Relaxed structures from a DFT study of As on O's site in GeO2 (P42/mnm)

They can include metastable forms and reference structures, such as a clean host or a free molecule. Learned potentials proposed many of the starting structures, and made any amorphous part.

A periodic cell (AsGe32O63, charge +2, net moment 1 μB), relaxed in DD-RSH-CAM:
96
Lattice="0 8.8233 -5.7402 8.8233 0 -5.7402 -8.8233 0 -5.7402" pbc="T T T"
O 1.009 8.049 -15.78
O -1.304 7.429 -14.369
Ge -4.371 8.817 -14.359
Ge 0.023 8.82 -14.302
O 0.861 3.515 -12.916
O -0.825 5.24 -12.915
Ge -2.161 6.612 -12.909
Ge 2.213 6.604 -12.92
O -3.503 7.963 -12.926
O 0.872 7.96 -12.906
O 5.3 7.957 -12.915
O -1.329 3.018 -11.481
Ge 0.04 4.407 -11.481
Ge -4.413 4.457 -11.481
O -3.031 5.76 -11.481
O 1.371 5.751 -11.481
O 3.063 7.437 -11.481
O 7.394 7.427 -11.481
O -5.745 7.519 -11.482
O -1.317 7.452 -11.481
Ge 4.366 8.739 -11.481
Ge -4.316 8.818 -11.481
O -3.572 3.576 -10.065
O 5.25 3.561 -10.056
O 3.551 5.242 -10.053
Ge -2.161 6.612 -10.053
O 0.873 7.96 -10.056
Ge 2.293 2.223 -9.955
O 0.859 3.518 -10.044
O -0.826 5.242 -10.047
O -5.237 5.275 -10.043
Ge 6.599 6.536 -10.02
Ge -6.559 6.601 -10.033
Ge 2.214 6.604 -10.042
O -3.503 7.962 -10.036
O 5.301 7.956 -10.047
Ge -2.243 2.352 -9.944
O -1.022 0.909 -9.797
O -5.731 3.067 -8.656
Ge 0.023 8.817 -8.658
O -3.109 1.432 -8.576
O 5.714 1.432 -8.645
O -1.364 3.133 -8.556
O 3.09 3.067 -8.567
Ge -8.792 4.423 -8.622
Ge -4.406 4.425 -8.594
Ge 0.031 4.424 -8.6
Ge 4.417 4.424 -8.629
O -3.045 5.74 -8.628
O 5.779 5.74 -8.593
O -7.456 5.776 -8.618
O 1.368 5.774 -8.605
O -5.712 7.444 -8.588
O -1.306 7.429 -8.594
O 3.111 7.444 -8.634
Ge -4.372 8.817 -8.604
O 1.376 1.351 -8.54
Ge -6.524 2.224 -7.267
Ge 6.581 2.351 -7.278
O -5.205 0.831 -7.189
O -0.845 0.844 -7.154
Ge -2.192 2.212 -7.154
O -3.573 3.561 -7.165
O 0.874 3.578 -7.167
O 5.251 3.575 -7.157
O -5.273 5.242 -7.17
O -0.825 5.283 -7.16
O 3.586 5.275 -7.18
Ge -2.224 6.537 -7.202
Ge 2.262 6.601 -7.19
O 1.003 8.044 -7.184
O 3.621 0.854 -7.147
Ge 2.22 2.206 -7.141
Ge 0.009 -0.001 -5.74
Ge 7.703 0.321 -5.741
As -7.671 0.438 -5.74
O 5.999 1.22 -5.741
O 1.378 1.347 -5.74
O -3.035 1.359 -5.741
O -5.795 2.998 -5.741
O -1.345 3.068 -5.741
O 3.08 3.074 -5.741
Ge -4.41 4.401 -5.741
Ge 0.031 4.425 -5.74
O -3.067 5.732 -5.741
O 1.398 5.793 -5.741
O -5.206 0.83 -4.293
O -0.844 0.844 -4.326
O 3.622 0.855 -4.335
Ge -2.192 2.212 -4.326
Ge 2.22 2.205 -4.34
O 0.875 3.577 -4.313
O -0.825 5.283 -4.322
O 1.379 1.351 -2.937
O -1.363 3.133 -2.925
O -1.022 0.909 -1.684

A periodic cell (AsGe32O63, charge +1), relaxed in DD-RSH-CAM:
96
Lattice="0 8.8233 -5.7402 8.8233 0 -5.7402 -8.8233 0 -5.7402" pbc="T T T"
O 0.833 7.916 -15.743
Ge -0.001 4.449 -14.357
O 1.364 5.805 -14.362
O -1.364 7.412 -14.327
Ge -0.012 8.817 -14.309
O 0.953 3.772 -12.964
O -0.896 5.25 -12.889
Ge -2.217 6.63 -12.897
Ge 2.244 6.643 -12.935
O -3.571 7.981 -12.907
O 0.857 7.977 -12.908
O 5.279 7.975 -12.922
As 0.691 1.692 -11.481
O -0.86 2.775 -11.481
Ge -4.378 4.392 -11.48
Ge 4.415 4.422 -11.48
Ge 0.098 4.591 -11.481
O -3.074 5.785 -11.48
O 5.731 5.753 -11.48
O 1.384 5.862 -11.48
O -5.784 7.476 -11.48
O -1.353 7.467 -11.48
O 3.088 7.478 -11.48
Ge -0.009 8.821 -11.48
Ge 4.413 8.808 -11.48
O -3.471 3.555 -10.076
O -5.241 5.24 -10.058
O -0.896 5.249 -10.072
Ge -2.217 6.63 -10.064
O -3.571 7.981 -10.053
O 0.857 7.976 -10.052
Ge -2.22 2.108 -9.965
O 5.287 3.582 -10.033
O 0.953 3.772 -9.996
O 3.565 5.271 -10.027
Ge -6.596 6.594 -10.046
Ge 2.244 6.643 -10.026
Ge 6.561 6.568 -10.004
O 5.279 7.975 -10.038
O -1.006 0.721 -9.903
Ge 2.301 2.295 -9.938
O 5.699 1.375 -8.665
O -5.705 3.067 -8.678
Ge -0.013 8.817 -8.652
O -3.124 1.375 -8.555
O -1.333 3.029 -8.616
Ge -4.377 4.417 -8.624
Ge -0.001 4.449 -8.603
Ge 4.446 4.417 -8.596
O -3.082 5.758 -8.638
O 1.363 5.805 -8.598
O 5.741 5.758 -8.582
O -1.364 7.412 -8.634
O -5.747 7.479 -8.623
O 3.077 7.479 -8.598
Ge -4.422 8.821 -8.617
Ge 4.401 8.821 -8.603
O 1.359 1.377 -8.533
O 3.118 3.067 -8.543
Ge 6.604 2.109 -7.256
Ge -6.522 2.294 -7.283
O -5.297 0.847 -7.163
O 3.587 0.851 -7.163
Ge -2.205 2.216 -7.159
O -3.537 3.582 -7.187
O 0.859 3.588 -7.169
O 3.582 5.24 -7.162
O -5.259 5.271 -7.194
O -0.877 5.255 -7.18
Ge -2.263 6.568 -7.216
Ge 2.227 6.594 -7.175
O 0.833 7.916 -7.218
O -0.874 0.839 -7.149
Ge 2.193 2.198 -7.138
O 5.353 3.555 -7.144
Ge -4.408 0.011 -5.74
O -3.078 1.376 -5.74
O 1.345 1.353 -5.74
O 5.831 1.388 -5.74
O 3.075 3.046 -5.74
O -5.695 3.083 -5.74
O -1.35 3.061 -5.74
Ge 0.002 4.405 -5.74
O 1.342 5.781 -5.74
O -1.435 7.358 -5.74
Ge -0.099 8.463 -5.74
O -5.298 0.847 -4.318
O -0.874 0.839 -4.331
O 3.587 0.851 -4.317
Ge -2.205 2.216 -4.321
Ge 2.193 2.198 -4.342
O 0.859 3.589 -4.312
O -0.877 5.255 -4.301
O 1.359 1.377 -2.948
O -1.333 3.03 -2.865
O -1.006 0.721 -1.577

A periodic cell (AsGe32O63, net moment 1 μB), relaxed in DD-RSH-CAM:
96
Lattice="0 8.8233 -5.7402 8.8233 0 -5.7402 -8.8233 0 -5.7402" pbc="T T T"
O 0.749 7.855 -15.71
O 3.047 7.487 -14.36
O -1.389 7.449 -14.339
Ge -4.389 8.821 -14.35
Ge 0.004 8.813 -14.328
O 0.854 3.627 -12.936
O -0.862 5.275 -12.913
Ge -2.201 6.624 -12.9
Ge 2.216 6.621 -12.922
O -3.542 7.942 -12.908
O 0.843 7.957 -12.902
O 5.256 7.952 -12.921
O -1.318 3.033 -11.481
O 3.117 3.189 -11.481
Ge -4.413 4.428 -11.481
Ge -0.004 4.453 -11.481
O -3.044 5.758 -11.481
O 1.369 5.771 -11.481
O 7.353 7.376 -11.481
O -5.802 7.507 -11.481
O -1.347 7.469 -11.481
O 3.06 7.472 -11.481
Ge 8.507 8.664 -11.481
Ge -0.012 8.812 -11.481
O -3.554 3.569 -10.062
O -5.255 5.285 -10.061
Ge -2.201 6.624 -10.062
O -3.542 7.942 -10.055
O 0.843 7.957 -10.06
O -0.944 0.794 -9.997
Ge -2.214 2.214 -10.042
O 0.855 3.628 -10.026
O 5.277 3.574 -10.024
O -0.862 5.275 -10.05
O 3.584 5.294 -10.021
Ge -6.641 6.622 -10.04
Ge 2.216 6.621 -10.041
Ge 6.564 6.569 -10.003
O 5.256 7.952 -10.041
Ge 2.278 2.393 -9.926
O -5.737 3.109 -8.691
O -3.047 1.369 -8.616
O 5.776 1.369 -8.607
O -1.341 3.065 -8.618
O 7.482 3.065 -8.604
Ge -4.388 4.443 -8.63
Ge -0.01 4.437 -8.601
Ge 4.435 4.443 -8.592
Ge 8.813 4.436 -8.621
O -7.45 5.744 -8.603
O -3.064 5.747 -8.638
O 1.373 5.744 -8.62
O 5.76 5.747 -8.585
O -1.389 7.448 -8.623
O 3.047 7.487 -8.603
Ge -4.389 8.821 -8.613
Ge 0.004 8.813 -8.635
O 1.361 1.375 -8.531
O 3.086 3.109 -8.532
Ge -6.544 2.393 -7.296
O 0.75 7.856 -7.253
O -0.857 0.843 -7.171
O -5.128 0.886 -7.208
O 3.578 0.855 -7.168
Ge -2.2 2.218 -7.184
Ge 6.609 2.214 -7.181
O -3.546 3.574 -7.198
O 0.844 3.577 -7.168
O 5.269 3.569 -7.16
O -5.24 5.294 -7.201
O -0.872 5.269 -7.177
O 3.568 5.285 -7.161
Ge -2.259 6.569 -7.219
Ge 2.182 6.623 -7.183
Ge 2.188 2.185 -7.137
Ge -4.347 0.017 -5.741
Ge 4.404 0.001 -5.741
As -7.309 1.03 -5.741
O 1.342 1.339 -5.741
O 5.778 1.346 -5.741
O -3.016 1.362 -5.741
O -1.353 3.07 -5.741
O 3.046 3.056 -5.741
Ge -4.389 4.437 -5.741
Ge -0.003 4.412 -5.741
O -3.078 5.742 -5.741
O 1.344 5.769 -5.741
O -0.856 0.843 -4.311
O -5.128 0.885 -4.275
O 3.578 0.855 -4.315
Ge -2.2 2.218 -4.299
Ge 2.188 2.185 -4.345
O 0.844 3.577 -4.314
O -0.872 5.269 -4.305
O 1.361 1.375 -2.951
O -0.944 0.794 -1.485

A periodic cell (AsGe32O63, charge -1), relaxed in DD-RSH-CAM:
96
Lattice="0 8.8233 -5.7402 8.8233 0 -5.7402 -8.8233 0 -5.7402" pbc="T T T"
O 0.758 7.838 -15.664
O -1.389 7.452 -14.337
Ge -4.368 8.818 -14.349
Ge 0.014 8.809 -14.322
O 0.815 3.646 -12.934
O -0.878 5.288 -12.916
Ge -2.215 6.623 -12.904
Ge 2.219 6.623 -12.92
O -3.525 7.927 -12.909
O 0.846 7.952 -12.89
O 5.265 7.963 -12.915
O -1.337 3.049 -11.481
O 3.099 3.213 -11.481
Ge -4.427 4.431 -11.481
Ge 4.43 4.436 -11.481
Ge -0.025 4.466 -11.481
O -3.052 5.741 -11.481
O 1.366 5.771 -11.481
O -5.696 7.365 -11.481
O 7.388 7.431 -11.481
O -1.348 7.457 -11.481
O 3.066 7.475 -11.481
Ge -0.016 8.809 -11.481
Ge 8.49 8.811 -11.481
O -3.567 3.562 -10.056
Ge -2.215 6.623 -10.059
O -3.525 7.928 -10.054
O 0.846 7.952 -10.072
O -0.966 0.819 -9.961
Ge -2.22 2.23 -10.033
Ge 2.188 2.384 -9.977
O 0.815 3.646 -10.028
O 5.279 3.577 -10.03
O -5.27 5.254 -10.043
O -0.878 5.288 -10.047
O 3.588 5.303 -10.028
Ge -6.644 6.627 -10.036
Ge 2.219 6.623 -10.042
Ge 6.584 6.591 -10.013
O 5.265 7.963 -10.047
O -3.036 1.379 -8.619
O 5.788 1.379 -8.603
O -5.771 3.092 -8.65
O -1.348 3.085 -8.607
O 3.052 3.092 -8.573
O 7.476 3.085 -8.616
Ge -4.404 4.429 -8.617
Ge -0.018 4.45 -8.596
Ge 4.419 4.429 -8.605
Ge 8.805 4.45 -8.626
O -7.445 5.735 -8.594
O -3.065 5.746 -8.622
O 1.378 5.735 -8.628
O 5.758 5.746 -8.6
O -5.762 7.478 -8.612
O -1.389 7.451 -8.625
O 3.061 7.478 -8.61
Ge -4.368 8.817 -8.613
Ge 0.014 8.808 -8.64
O 1.333 1.368 -8.517
O 0.759 7.839 -7.298
O -0.859 0.837 -7.166
O -5.053 0.887 -7.232
O 3.581 0.857 -7.168
Ge -2.202 2.214 -7.179
Ge 2.188 2.185 -7.15
Ge 6.604 2.23 -7.19
Ge -6.636 2.384 -7.246
O -3.544 3.577 -7.192
O 0.842 3.583 -7.169
O 5.256 3.562 -7.166
O -5.235 5.303 -7.195
O -0.868 5.282 -7.172
O 3.554 5.254 -7.179
Ge -2.24 6.59 -7.209
Ge 2.18 6.627 -7.187
Ge -4.378 0.01 -5.741
Ge 4.404 0.014 -5.741
As -7.137 0.83 -5.741
O 1.343 1.343 -5.741
O -3.003 1.36 -5.741
O 5.782 1.353 -5.741
O -1.348 3.078 -5.741
O 3.044 3.053 -5.741
Ge 0.004 4.418 -5.741
O -3.064 5.758 -5.741
O 1.339 5.77 -5.741
O -0.859 0.837 -4.317
O -5.052 0.887 -4.25
O 3.581 0.857 -4.314
Ge -2.202 2.214 -4.303
Ge 2.188 2.185 -4.332
O 0.842 3.583 -4.313
O -0.868 5.282 -4.31
O 1.333 1.368 -2.966
O -0.967 0.818 -1.521

A periodic cell (AsGe32O63, charge +4, atomic moments summing to 0.8 μB), relaxed in r2SCAN:
96
Lattice="0 8.8233 -5.7402 8.8233 0 -5.7402 -8.8233 0 -5.7402" pbc="T T T"
O 0.934 7.949 -15.748
O -1.325 7.479 -14.368
O 0.847 3.476 -12.898
O -0.838 5.258 -12.916
Ge -2.171 6.633 -12.903
Ge 2.204 6.612 -12.906
O -3.566 7.968 -12.909
O 0.875 7.967 -12.906
O 5.31 7.963 -12.906
O 3.005 3.011 -11.48
O -1.349 3.058 -11.478
Ge 0.014 4.422 -11.48
Ge -4.411 4.451 -11.479
O 1.356 5.741 -11.48
O -3.039 5.773 -11.478
O 3.061 7.45 -11.479
O -1.332 7.495 -11.48
O -5.928 7.658 -11.48
Ge 4.36 8.749 -11.48
O 0.848 3.477 -10.061
O 5.238 3.544 -10.051
O -3.58 3.582 -10.062
O 3.539 5.249 -10.052
O -5.221 5.32 -10.054
Ge -2.172 6.632 -10.055
Ge 2.203 6.611 -10.052
O -3.567 7.972 -10.051
O 0.873 7.965 -10.052
O 5.312 7.965 -10.053
Ge -2.247 2.366 -9.958
O -0.837 5.259 -10.043
Ge -6.593 6.525 -9.989
Ge 6.601 6.54 -10.013
O -0.894 0.987 -9.871
Ge 2.322 2.34 -9.919
O -5.72 3.123 -8.692
O 7.448 3.149 -8.658
Ge 0.015 0.005 -8.557
Ge 4.423 -0.001 -8.597
O 1.396 1.348 -8.616
O -3.092 1.396 -8.591
O 5.73 1.396 -8.626
O -1.374 3.148 -8.561
Ge 0.008 4.414 -8.6
Ge -4.389 4.453 -8.596
Ge 4.438 4.455 -8.621
O -7.466 5.727 -8.582
O 1.359 5.726 -8.635
O -3.051 5.753 -8.64
O 5.773 5.754 -8.581
O -5.738 7.462 -8.595
O -1.327 7.479 -8.591
O 3.085 7.461 -8.625
O 3.107 3.122 -8.523
Ge -6.504 2.333 -7.298
Ge 6.578 2.366 -7.258
O -5.289 0.879 -7.17
O -0.842 0.882 -7.164
O 3.601 0.877 -7.151
Ge -2.192 2.225 -7.16
O -3.582 3.546 -7.168
O 0.868 3.549 -7.175
O 5.248 3.584 -7.155
O -5.282 5.254 -7.166
O -0.824 5.294 -7.165
O 3.606 5.323 -7.164
Ge -2.226 6.538 -7.207
Ge 2.233 6.523 -7.23
O 0.93 7.946 -7.212
Ge 2.214 2.207 -7.138
Ge 0.007 0.012 -5.739
As -7.491 0.103 -5.743
Ge -4.319 0.059 -5.741
Ge 7.647 0.29 -5.74
O 5.975 1.219 -5.739
O 1.368 1.337 -5.738
O -3.046 1.374 -5.739
O -1.352 3.091 -5.739
O 3.075 3.095 -5.74
Ge -4.393 4.43 -5.74
Ge 0.014 4.404 -5.739
O -3.067 5.737 -5.738
O 1.393 5.756 -5.74
O -1.368 7.382 -5.741
O -5.295 0.877 -4.313
O -0.844 0.881 -4.314
O 3.604 0.878 -4.328
Ge -2.194 2.224 -4.317
Ge 2.217 2.209 -4.338
O 0.869 3.549 -4.303
O -0.821 5.296 -4.314
Ge 0.012 0.005 -2.923
Ge 4.426 0 -2.881
O 1.395 1.345 -2.863
Ge 0.009 4.412 -2.878
O -0.888 0.99 -1.605

A periodic cell (AsGe32O63, charge +2, atomic moments summing to 0.8 μB), relaxed in r2SCAN:
96
Lattice="0 8.8233 -5.7402 8.8233 0 -5.7402 -8.8233 0 -5.7402" pbc="T T T"
O 0.923 7.806 -15.525
Ge -0.006 4.451 -14.359
O -1.391 7.531 -14.368
O 0.843 3.612 -12.922
O -0.868 5.322 -12.925
Ge 2.212 6.635 -12.896
Ge -2.213 6.664 -12.908
O -3.58 7.988 -12.909
O 0.853 7.973 -12.9
O 5.284 8 -12.901
As 0.462 1.189 -11.48
O 3.02 3.041 -11.48
O -1.276 3.058 -11.479
Ge -4.359 4.397 -11.479
Ge 4.398 4.409 -11.48
Ge -0.004 4.507 -11.48
O 5.729 5.75 -11.479
O -3.066 5.783 -11.48
O 1.354 5.784 -11.48
O 7.406 7.442 -11.48
O -5.808 7.502 -11.48
O -1.361 7.514 -11.48
O 3.079 7.492 -11.48
O 5.251 3.544 -10.05
O -5.249 5.242 -10.068
O 3.551 5.259 -10.054
Ge 2.213 6.635 -10.063
Ge -2.213 6.664 -10.051
O 0.852 7.973 -10.059
O 5.285 8 -10.058
O -0.799 0.974 -10.045
Ge -2.219 2.247 -10.027
Ge 2.216 2.288 -9.97
O -3.529 3.576 -10.037
O 0.844 3.613 -10.036
O -0.868 5.322 -10.034
Ge -6.478 6.572 -9.954
Ge 6.537 6.605 -10.021
O -3.581 7.989 -10.05
O 3.146 7.457 -8.662
Ge -4.406 0.029 -8.618
Ge -0.016 0.03 -8.567
Ge 4.417 0.029 -8.601
O -3.058 1.358 -8.61
O 1.332 1.379 -8.554
O 5.767 1.357 -8.609
O -5.749 3.091 -8.647
O -1.362 3.113 -8.587
O 3.075 3.091 -8.572
O 7.461 3.113 -8.633
Ge -4.399 4.415 -8.593
Ge 4.424 4.416 -8.626
Ge -0.007 4.452 -8.6
O -7.397 5.698 -8.578
O 1.427 5.698 -8.642
O -3.09 5.774 -8.632
O 5.733 5.774 -8.587
O -5.678 7.457 -8.558
O -1.392 7.532 -8.591
O 0.922 7.803 -7.435
Ge 2.346 6.571 -7.266
O -5.329 0.858 -7.173
O -0.873 0.881 -7.159
O 3.559 0.884 -7.172
Ge -2.216 2.217 -7.174
Ge 6.604 2.248 -7.192
Ge -6.607 2.286 -7.249
O -3.572 3.544 -7.169
O 5.294 3.576 -7.181
O 3.575 5.242 -7.152
O -5.272 5.26 -7.165
O -0.866 5.322 -7.172
Ge -2.287 6.604 -7.198
Ge 2.203 2.224 -7.145
O 0.873 3.619 -7.147
Ge -4.422 0.038 -5.74
Ge 0.004 0.011 -5.74
Ge 4.417 0.034 -5.74
O -3.086 1.369 -5.739
O 1.336 1.372 -5.74
O 5.779 1.388 -5.74
O -1.375 3.079 -5.739
O 3.087 3.081 -5.74
Ge -0.066 4.389 -5.739
O 1.216 5.978 -5.739
Ge 0.32 7.75 -5.74
O -5.33 0.859 -4.307
O -0.873 0.881 -4.32
O 3.559 0.883 -4.307
Ge -2.216 2.216 -4.305
Ge 2.203 2.224 -4.334
O 0.873 3.619 -4.332
O -0.866 5.322 -4.307
Ge -0.015 0.029 -2.912
O 1.333 1.377 -2.927
O -0.796 0.978 -1.433

A periodic cell (AsGe32O63, atomic moments summing to 0.7 μB), relaxed in r2SCAN:
96
Lattice="0 8.8233 -5.7402 8.8233 0 -5.7402 -8.8233 0 -5.7402" pbc="T T T"
O 0.813 7.878 -15.734
Ge 0 4.433 -14.351
Ge -4.391 8.815 -14.357
O -1.352 7.44 -14.341
O 0.919 3.693 -12.944
O -0.888 5.274 -12.909
Ge -2.198 6.624 -12.899
Ge 2.217 6.625 -12.922
O -3.536 7.962 -12.911
O 0.859 7.964 -12.91
O 5.281 7.955 -12.915
As 0.973 1.546 -11.48
O -1.299 3.029 -11.479
Ge -4.396 4.407 -11.479
Ge 0.02 4.473 -11.479
O 5.731 5.749 -11.479
O -3.076 5.774 -11.479
O 1.35 5.807 -11.479
O -5.778 7.508 -11.479
O -1.338 7.476 -11.479
O 3.083 7.473 -11.479
Ge -4.378 8.822 -11.479
Ge -0.005 8.814 -11.479
Ge 4.413 8.822 -11.479
O -3.52 3.566 -10.057
O -5.264 5.27 -10.059
Ge -2.198 6.624 -10.059
O -0.993 0.74 -9.978
Ge -2.204 2.185 -10.037
O 5.309 3.584 -10.022
O 0.92 3.693 -10.014
O -0.888 5.274 -10.05
O 3.561 5.276 -10.025
Ge -6.604 6.608 -10.04
Ge 2.217 6.625 -10.037
Ge 6.569 6.566 -10.003
O -3.536 7.962 -10.047
O 0.859 7.964 -10.048
O 5.281 7.955 -10.044
Ge 2.362 2.274 -9.947
O -5.705 3.081 -8.685
Ge -0.006 0.007 -8.59
O -3.098 1.378 -8.597
O 5.725 1.378 -8.621
O -1.315 3.045 -8.62
Ge -4.386 4.428 -8.626
Ge 0 4.433 -8.607
Ge 4.437 4.428 -8.593
O -7.464 5.769 -8.614
O -3.086 5.76 -8.641
O 1.358 5.77 -8.604
O 5.737 5.76 -8.577
O -1.352 7.44 -8.618
O -5.745 7.483 -8.615
O 3.078 7.483 -8.604
Ge -4.391 8.816 -8.602
O 1.354 1.36 -8.546
O 3.118 3.081 -8.533
Ge -6.46 2.273 -7.271
O -0.879 0.845 -7.161
O -5.223 0.851 -7.188
O 3.56 0.85 -7.169
Ge -2.199 2.214 -7.178
Ge 6.619 2.185 -7.182
O -3.514 3.584 -7.196
O 0.872 3.573 -7.168
O 5.303 3.566 -7.161
O -5.263 5.276 -7.193
O -0.881 5.256 -7.176
O 3.559 5.27 -7.16
Ge -2.254 6.566 -7.215
Ge 2.22 6.609 -7.179
O 0.813 7.878 -7.224
Ge 2.19 2.191 -7.142
O 1.33 1.341 -5.739
O -3.066 1.369 -5.739
O 5.751 1.351 -5.739
O -5.631 3.103 -5.739
O -1.336 3.062 -5.739
O 3.073 3.053 -5.739
Ge -4.386 4.434 -5.739
Ge 0.004 4.407 -5.739
O 1.335 5.775 -5.739
O -1.44 7.348 -5.739
Ge -0.144 8.515 -5.739
O -0.879 0.845 -4.317
O -5.224 0.851 -4.291
O 3.56 0.85 -4.31
Ge -2.2 2.214 -4.3
Ge 2.19 2.191 -4.336
O 0.872 3.573 -4.31
O -0.881 5.256 -4.302
Ge -0.005 0.007 -2.888
O 1.355 1.359 -2.932
O -1.315 3.045 -2.859
O -0.994 0.74 -1.5
